Relaxed structures: Ta2NbSiC4

In Ta2NbSiC4, one C atom in 16 (next to 1 Nb and 3 Ta) was replaced by P or Ge. All runs used one cell of 32 atoms, in which the atoms and the lattice relaxed.

P substituting for C (next to 1 Nb and 3 Ta) in Ta2NbSiC4 (P3m1), 1 in 16, relaxed in r2SCAN:
{"group": "P3m1", "cell": {"a": 6.606, "c": 11.442}, "sites": [["C", "1b", "1/3", "2/3", 0.5155], ["C", "1b", "1/3", "2/3", 0.9979], ["C", "1c", "2/3", "1/3", 0.7441], ["C", "3d", 0.0055, 0.5027, 0.2569], ["C", "3d", 0.1677, 0.3355, 0.7381], ["C", "3d", 0.3251, 0.1625, 0.9869], ["C", "3d", 0.3471, 0.1735, 0.5266], ["Nb", "1a", 0, 0, 0.4709], ["Nb", "3d", 0.502, 0.004, 0.4384], ["P", "1a", 0, 0, 0.2695], ["Si", "1b", "1/3", "2/3", 0.6851], ["Si", "3d", 0.3388, 0.1694, 0.6921], ["Ta", "1b", "1/3", "2/3", 0.1846], ["Ta", "1c", "2/3", "1/3", 0.9362], ["Ta", "3d", 0.1691, 0.3382, 0.9263], ["Ta", "3d", 0.3698, 0.1849, 0.1695]]}

P substituting for C (next to 1 Nb and 3 Ta) in Ta2NbSiC4 (P3m1), 1 in 16, relaxed in PBEsol:
{"group": "P3m1", "cell": {"a": 6.559, "c": 11.429}, "sites": [["C", "1b", "1/3", "2/3", 0.5151], ["C", "1b", "1/3", "2/3", 0.9989], ["C", "1c", "2/3", "1/3", 0.7452], ["C", "3d", 0.0045, 0.5022, 0.2569], ["C", "3d", 0.1678, 0.3356, 0.7378], ["C", "3d", 0.3235, 0.1618, 0.9868], ["C", "3d", 0.3489, 0.1744, 0.5272], ["Nb", "1a", 0, 0, 0.4729], ["Nb", "3d", 0.5022, 0.0044, 0.4375], ["P", "1a", 0, 0, 0.2718], ["Si", "1b", "1/3", "2/3", 0.6847], ["Si", "3d", 0.3388, 0.1694, 0.693], ["Ta", "1b", "1/3", "2/3", 0.1846], ["Ta", "1c", "2/3", "1/3", 0.9362], ["Ta", "3d", 0.1697, 0.3394, 0.925], ["Ta", "3d", 0.3686, 0.1843, 0.1686]]}

Ge substituting for C (next to 1 Nb and 3 Ta) in Ta2NbSiC4 (P3m1), 1 in 16, relaxed in r2SCAN:
{"group": "P3m1", "cell": {"a": 6.584, "c": 11.456}, "sites": [["C", "1b", "1/3", "2/3", 0.5095], ["C", "1b", "1/3", "2/3", 0.9878], ["C", "1c", "2/3", "1/3", 0.7452], ["C", "3d", 0.0021, 0.5011, 0.2471], ["C", "3d", 0.1671, 0.3342, 0.7332], ["C", "3d", 0.3281, 0.164, 0.9872], ["C", "3d", 0.3638, 0.1819, 0.5258], ["Ge", "1a", 0, 0, 0.3131], ["Nb", "1a", 0, 0, 0.5296], ["Nb", "3d", 0.5032, 0.0065, 0.4312], ["Si", "1b", "1/3", "2/3", 0.6759], ["Si", "3d", 0.3471, 0.1735, 0.6924], ["Ta", "1b", "1/3", "2/3", 0.174], ["Ta", "1c", "2/3", "1/3", 0.9339], ["Ta", "3d", 0.167, 0.334, 0.9244], ["Ta", "3d", 0.3485, 0.1743, 0.1717]]}

Ge substituting for C (next to 1 Nb and 3 Ta) in Ta2NbSiC4 (P3m1), 1 in 16, relaxed in PBEsol:
{"group": "P3m1", "cell": {"a": 6.512, "c": 11.449}, "sites": [["C", "1b", "1/3", "2/3", 0.5077], ["C", "1b", "1/3", "2/3", 0.9862], ["C", "1c", "2/3", "1/3", 0.7433], ["C", "3d", 0.1671, 0.3342, 0.7321], ["C", "3d", 0.3342, 0.1671, 0.9914], ["C", "3d", 0.3669, 0.1834, 0.5245], ["C", "3d", 0.5026, 0.0051, 0.2424], ["Ge", "1a", 0, 0, 0.329], ["Nb", "1a", 0, 0, 0.5404], ["Nb", "3d", 0.5028, 0.0056, 0.4275], ["Si", "1b", "1/3", "2/3", 0.6744], ["Si", "3d", 0.3483, 0.1742, 0.6932], ["Ta", "1b", "1/3", "2/3", 0.1699], ["Ta", "1c", "2/3", "1/3", 0.9299], ["Ta", "3d", 0.1649, 0.3298, 0.9237], ["Ta", "3d", 0.3228, 0.1614, 0.1742]]}
